Relaxed structures: Gd2AgZn

Biaxial strain was applied to Gd2AgZn in the (001) plane. Positive strain is tensile. The atoms and the rest of the lattice relaxed, so that the only stress is the imposed one.

Gd2AgZn (P4/mmm), spin-polarized, relaxed in HSE06 (our DFT code):
{"group": "P4/mmm", "cell": {"a": 3.653, "c": 7.302}, "sites": [["Ag", "1c", 0.5, 0.5, 0], ["Gd", "2g", 0, 0, 0.2573], ["Zn", "1d", 0.5, 0.5, 0.5]]}

Gd2AgZn (P4/mmm), -2% biaxial strain in the (001) plane, spin-polarized, relaxed in PBEsol (our DFT code):
{"group": "P4/mmm", "cell": {"a": 3.514, "c": 7.267}, "sites": [["Ag", "1c", 0.5, 0.5, 0], ["Gd", "2g", 0, 0, 0.258], ["Zn", "1d", 0.5, 0.5, 0.5]]}

Gd2AgZn (P4/mmm), -2% biaxial strain in the (001) plane, spin-polarized, relaxed in r2SCAN (VASP):
{"group": "P4/mmm", "cell": {"a": 3.549, "c": 7.39}, "sites": [["Ag", "1c", 0.5, 0.5, 0], ["Gd", "2g", 0, 0, 0.259], ["Zn", "1d", 0.5, 0.5, 0.5]]}

Gd2AgZn (P4/mmm), -2% biaxial strain in the (001) plane, spin-polarized, relaxed in HSE06 (our DFT code):
{"group": "P4/mmm", "cell": {"a": 3.58, "c": 7.465}, "sites": [["Ag", "1c", 0.5, 0.5, 0], ["Gd", "2g", 0, 0, 0.2577], ["Zn", "1d", 0.5, 0.5, 0.5]]}

Gd2AgZn (P4/mmm), -1% biaxial strain in the (001) plane, spin-polarized, relaxed in PBEsol (our DFT code):
{"group": "P4/mmm", "cell": {"a": 3.55, "c": 7.17}, "sites": [["Ag", "1c", 0.5, 0.5, 0], ["Gd", "2g", 0, 0, 0.2578], ["Zn", "1d", 0.5, 0.5, 0.5]]}

Gd2AgZn (P4/mmm), -1% biaxial strain in the (001) plane, spin-polarized, relaxed in r2SCAN (VASP):
{"group": "P4/mmm", "cell": {"a": 3.585, "c": 7.287}, "sites": [["Ag", "1c", 0.5, 0.5, 0], ["Gd", "2g", 0, 0, 0.259], ["Zn", "1d", 0.5, 0.5, 0.5]]}

Gd2AgZn (P4/mmm), -1% biaxial strain in the (001) plane, spin-polarized, relaxed in HSE06 (our DFT code):
{"group": "P4/mmm", "cell": {"a": 3.616, "c": 7.377}, "sites": [["Ag", "1c", 0.5, 0.5, 0], ["Gd", "2g", 0, 0, 0.2575], ["Zn", "1d", 0.5, 0.5, 0.5]]}

Gd2AgZn (P4/mmm), +1% biaxial strain in the (001) plane, spin-polarized, relaxed in PBEsol (our DFT code):
{"group": "P4/mmm", "cell": {"a": 3.621, "c": 6.992}, "sites": [["Ag", "1c", 0.5, 0.5, 0], ["Gd", "2g", 0, 0, 0.2575], ["Zn", "1d", 0.5, 0.5, 0.5]]}

Gd2AgZn (P4/mmm), +1% biaxial strain in the (001) plane, spin-polarized, relaxed in r2SCAN (VASP):
{"group": "P4/mmm", "cell": {"a": 3.657, "c": 7.121}, "sites": [["Ag", "1c", 0.5, 0.5, 0], ["Gd", "2g", 0, 0, 0.2583], ["Zn", "1d", 0.5, 0.5, 0.5]]}

Gd2AgZn (P4/mmm), +1% biaxial strain in the (001) plane, spin-polarized, relaxed in HSE06 (our DFT code):
{"group": "P4/mmm", "cell": {"a": 3.689, "c": 7.23}, "sites": [["Ag", "1c", 0.5, 0.5, 0], ["Gd", "2g", 0, 0, 0.257], ["Zn", "1d", 0.5, 0.5, 0.5]]}

Gd2AgZn (P4/mmm), +2% biaxial strain in the (001) plane, spin-polarized, relaxed in PBEsol (our DFT code):
{"group": "P4/mmm", "cell": {"a": 3.657, "c": 6.912}, "sites": [["Ag", "1c", 0.5, 0.5, 0], ["Gd", "2g", 0, 0, 0.2573], ["Zn", "1d", 0.5, 0.5, 0.5]]}

Gd2AgZn (P4/mmm), +2% biaxial strain in the (001) plane, spin-polarized, relaxed in r2SCAN (VASP):
{"group": "P4/mmm", "cell": {"a": 3.694, "c": 7.033}, "sites": [["Ag", "1c", 0.5, 0.5, 0], ["Gd", "2g", 0, 0, 0.2583], ["Zn", "1d", 0.5, 0.5, 0.5]]}

Gd2AgZn (P4/mmm), +2% biaxial strain in the (001) plane, spin-polarized, relaxed in HSE06 (our DFT code):
{"group": "P4/mmm", "cell": {"a": 3.726, "c": 7.159}, "sites": [["Ag", "1c", 0.5, 0.5, 0], ["Gd", "2g", 0, 0, 0.2569], ["Zn", "1d", 0.5, 0.5, 0.5]]}

Gd2AgZn (P4/mmm), +2% biaxial strain in the (001) plane, other dimensions held, spin-polarized, relaxed in PBEsol (our DFT code):
{"group": "P4/mmm", "cell": {"a": 3.657, "c": 7.079}, "sites": [["Ag", "1c", 0.5, 0.5, 0], ["Gd", "2g", 0, 0, 0.2571], ["Zn", "1d", 0.5, 0.5, 0.5]]}

Gd2AgZn (P4/mmm), +2% biaxial strain in the (001) plane, other dimensions held, spin-polarized, relaxed in r2SCAN (VASP):
{"group": "P4/mmm", "cell": {"a": 3.694, "c": 7.202}, "sites": [["Ag", "1c", 0.5, 0.5, 0], ["Gd", "2g", 0, 0, 0.2582], ["Zn", "1d", 0.5, 0.5, 0.5]]}

Gd2AgZn (P4/mmm), +2% biaxial strain in the (001) plane, other dimensions held, spin-polarized, relaxed in HSE06 (our DFT code):
{"group": "P4/mmm", "cell": {"a": 3.726, "c": 7.302}, "sites": [["Ag", "1c", 0.5, 0.5, 0], ["Gd", "2g", 0, 0, 0.2565], ["Zn", "1d", 0.5, 0.5, 0.5]]}
